Crystal record: W2CoPt2Si4 (P3m1)

W2CoPt2Si4 was built from Mo2CoNi2Si4 (P3m1; itself made from NiSi2 by substitution) by replacing Mo by W, then replacing Ni by Pt.

Method
r2SCAN: meta-GGA DFT (our DFT code), gave the structure
HSE06: hybrid DFT (our DFT code), relaxed for itself
PBEsol: plane-wave DFT (VASP), relaxed for itself

Computing times, on virtual CPUs of a shared AMD EPYC server
Method | k-points | One run
r2SCAN (our DFT code) | 9×9×3 | 54 s on 1 CPU
r2SCAN (VASP) | 9×9×3 | not given
PBEsol (VASP) | 9×9×3 | not given
r2SCAN (our DFT code, second run) | 9×9×3 | 34 s on 1 CPU
sX-LDA (VASP) | 10×10×4 | not given
HSE06 (our DFT code) | 9×9×3 | 1.8 min on 4 CPUs
RPA@r2SCAN (VASP) | n/a | not given
One run is the wall time to compute the 9-atom cell from scratch, at fixed geometry with those k-points, plus any analysis of its bands, orbitals and charges, which differs between methods. sX-LDA (VASP) takes its exact exchange from every second k-point along each axis. The RPA's time for a cell covers about twenty starts of its program, on the primitive cell and several k-meshes, which count as one run.

A machine-learned potential finds that this structure, once disturbed, distorts and gains at least 204 meV per atom. The properties listed below are for a state with no moment on Co. HSE06 tends to make a metal's bands too wide and its moments too large, so a GGA is often nearer to measurement. The density of states is a broadened average over interpolated bands, and can be 20% or more from the value at the Fermi level itself.

Properties
Property | r2SCAN | HSE06 | PBEsol
Formation energy (eV/atom) | 0.017 | 0.050 | −0.051
Volume per atom (Å³) | 15.74 | 15.61 | 15.61
Density of states at E_F (states/eV per atom) | 0.49 | 0.36 | 0.50

It has no band gap in r2SCAN. It has none in sX-LDA or HSE06 either.

Stability
At 0 K, the machine-learned potential SevenNet-l3i5 finds it unstable, with imaginary vibration in a supercell of 36 atoms (down to 72i cm⁻¹). The RPA's numerical error is about 5 meV per atom in a crystal with a clear gap and 15 in one without, or at times three times that, so it doesn't resolve smaller differences. Its formation energies count from magnetic elements whose own energies can be 0.1 to 0.2 eV per atom off. In RPA@r2SCAN (VASP), at the r2SCAN geometry, this crystal's formation energy from the elements is 0.105 eV/atom.

Structure
{"space_group": "P3m1 (No. 156)", "abc_angstrom": [3.83, 3.83, 11.153], "angles": [90, 90, 120], "sites": [["Si", "1c", 0.6667, 0.3333, 0.9023], ["Si", "1c", 0.6667, 0.3333, 0.394], ["Si", "1a", 0, 0, 0.2569], ["Si", "1b", 0.3333, 0.6667, 0.1252], ["Co", "1b", 0.3333, 0.6667, 0.3309], ["Pt", "1a", 0, 0, 0.0335], ["Pt", "1c", 0.6667, 0.3333, 0.628], ["W", "1a", 0, 0, 0.783], ["W", "1b", 0.3333, 0.6667, 0.5463]]}